Relaxed structures: TiGeSi

Films of TiGeSi with (110) faces were cut to different thicknesses. Each has the bulk's composition, and bare surfaces. Indices refer to the conventional cell of the ordered crystal (Fdd2). The in-plane lattice was held at the bulk's, and all atoms relaxed.

The (110) surface of TiGeSi (Fdd2), 4.2 Å film, relaxed in PBEsol:
12
Lattice="4.9498 0 0 0 8.3566 0 0 0 15.1219" pbc="T T F"
Ge 4.05 2.513 6.023
Ge 1.177 0.461 6.296
Si 1.954 3.873 6.442
Si 3.61 5.764 6.78
Ti 1.131 6.276 6.862
Ti 3.615 8.27 6.923
Ti 4.937 4.092 8.199
Si 4.943 1.586 8.342
Ti 2.471 2.098 8.26
Si 1.649 8.052 8.68
Ge 2.426 4.64 8.826
Ge 4.502 6.692 9.099

The (110) surface of TiGeSi (Fdd2), 6.4 Å film, relaxed in PBEsol:
18
Lattice="4.9498 0 0 0 8.3566 0 0 0 17.2438" pbc="T T F"
Ge 1.235 0.618 6.425
Ge 3.952 2.636 6.497
Si 3.714 5.651 6.479
Ti 1.218 6.29 6.549
Si 1.5 3.657 6.606
Ti 3.68 8.291 6.566
Si 4.877 1.337 8.622
Ti 2.402 2.061 8.622
Ti 4.877 4.183 8.622
Ge 2.402 4.961 8.622
Ge 4.877 6.976 8.622
Si 2.402 7.67 8.622
Si 3.303 3.657 10.638
Ge 0.852 2.636 10.747
Ti 3.585 6.29 10.694
Ti 1.124 8.291 10.678
Ge 3.568 0.618 10.818
Si 1.09 5.651 10.765

The (110) surface of TiGeSi (Fdd2), 8.5 Å film, relaxed in PBEsol:
24
Lattice="4.9498 0 0 0 8.3566 0 0 0 19.3657" pbc="T T F"
Ge 3.951 2.598 6.335
Ge 1.225 0.526 6.441
Si 1.648 3.759 6.549
Si 3.653 5.699 6.56
Ti 1.169 6.278 6.633
Ti 3.664 8.283 6.626
Si 4.896 1.378 8.5
Ti 2.408 2.085 8.483
Ti 4.874 4.144 8.486
Ge 2.407 4.942 8.707
Ge 4.793 6.968 8.715
Si 2.297 7.658 8.681
Ge 3.598 0.764 10.658
Ge 1.211 2.79 10.651
Si 3.707 3.48 10.685
Si 1.109 5.556 10.865
Ti 3.596 6.263 10.883
Ti 1.13 8.322 10.879
Ti 4.836 2.099 12.733
Ti 2.34 4.104 12.74
Si 2.351 1.521 12.806
Si 4.356 7.937 12.817
Ge 4.779 4.704 12.924
Ge 2.053 6.776 13.031

The (110) surface of TiGeSi (Fdd2), 10.6 Å film, relaxed in PBEsol:
30
Lattice="4.9498 0 0 0 8.3566 0 0 0 21.4875" pbc="T T F"
Ge 1.259 0.57 6.445
Ge 3.969 2.609 6.438
Si 3.725 5.693 6.528
Si 1.557 3.704 6.578
Ti 1.234 6.284 6.589
Ti 3.704 8.297 6.593
Si 4.892 1.365 8.592
Ti 2.398 2.075 8.554
Ti 4.877 4.165 8.573
Si 2.377 7.66 8.643
Ge 2.428 4.914 8.666
Ge 4.863 6.986 8.653
Ge 3.602 0.749 10.744
Ge 1.128 2.78 10.744
Si 3.602 3.475 10.744
Si 1.128 5.541 10.744
Ti 3.602 6.259 10.744
Ti 1.128 8.347 10.744
Ge 4.777 4.914 12.821
Ge 2.342 6.986 12.835
Si 4.828 7.66 12.845
Si 2.313 1.365 12.896
Ti 4.807 2.075 12.933
Ti 2.328 4.165 12.914
Si 0.698 3.704 14.91
Ti 1.021 6.284 14.898
Ti 3.501 8.297 14.895
Ge 0.997 0.57 15.042
Ge 3.236 2.609 15.05
Si 3.48 5.693 14.96
